Monoclinic InGa5AsP2Sb3 from first principles

This crystal was built from InGa5As3Sb3 (Cm; itself made from GaAs by substitution) by replacing 66.7% of the As by P in an ordered pattern.

Structure relaxed by PBE in the program VASP. Relaxed separately: the machine-learned potential SevenNet-l3i5.

Computing times, on virtual CPUs of a shared server
Method | k-points | One run
PBE (VASP) | 6×6×2 | not given
r2SCAN (GPAW) | 6×6×2 | 32 min on 8 CPUs
HSE06 (VASP) | 3×3×1 | not given
SevenNet-l3i5 | n/a | under 1 s on 1 CPU
One run is the wall time to compute the 12-atom cell from scratch, at fixed geometry with those k-points, plus any analysis of its bands, orbitals and charges, which differs between methods.

The formation energy's elemental references include orthorhombic P.

{"space_group": "Cm (No. 8)", "abc_angstrom": [14.001, 4.228, 11.943], "angles": [90, 115.14, 90], "sites": [["Ga", "2a", 0.0133, 0, 0.0145], ["Ga", "2a", 0.3265, 0, 0.1789], ["Ga", "2a", 0.9854, 0, 0.492], ["Ga", "2a", 0.3369, 0, 0.6497], ["Ga", "2a", 0.6747, 0, 0.8325], ["As", "2a", 0.4883, 0, 0.3773], ["P", "2a", 0.8359, 0, 0.5405], ["P", "2a", 0.1671, 0, 0.2083], ["In", "2a", 0.6634, 0, 0.3336], ["Sb", "2a", 0.1668, 0, 0.6964], ["Sb", "2a", 0.5035, 0, 0.8744], ["Sb", "2a", 0.8383, 0, 0.0518]]}

In has 1 As at 2.72 and 3 P at 2.60 to 2.62 Å.

At 0 K, SevenNet-l3i5 finds no imaginary vibration in a supercell of 48 atoms.

Property | Method and value
Formation energy (eV/atom) | PBE gives −0.221, SevenNet-l3i5 gives −0.228
Volume per atom (Å³) | PBE gives 26.67, SevenNet-l3i5 gives 26.33
Bulk modulus (GPa) | SevenNet-l3i5 gives 49

It has no band gap in PBE.